Relaxed structures: FePt2Ni

In FePt2Ni, every Pt atom was replaced by Mn, Co, Ir or Au. Each began in the structure of FePt2Ni, and the atoms and the lattice relaxed within its symmetry.

FeMn2Ni (P4/mmm), spin-polarized, not the ground state, relaxed in PBE (VASP) (doubtful):
{"group": "P4/mmm", "cell": {"a": 2.481, "c": 7.146}, "sites": [["Fe", "1c", 0.5, 0.5, 0], ["Mn", "2g", 0, 0, 0.2458], ["Ni", "1d", 0.5, 0.5, 0.5]]}

FeCo2Ni (P4/mmm), spin-polarized, relaxed in PBE (VASP):
{"group": "P4/mmm", "cell": {"a": 2.479, "c": 7.22}, "sites": [["Co", "2g", 0, 0, 0.2543], ["Fe", "1c", 0.5, 0.5, 0], ["Ni", "1d", 0.5, 0.5, 0.5]]}

FeCo2Ni (P4/mmm), held on the lattice of FePt2Ni, spin-polarized, relaxed in PBE (VASP):
{"group": "P4/mmm", "cell": {"a": 2.717, "c": 7.418}, "sites": [["Co", "2g", 0, 0, 0.2551], ["Fe", "1c", 0.5, 0.5, 0], ["Ni", "1d", 0.5, 0.5, 0.5]]}
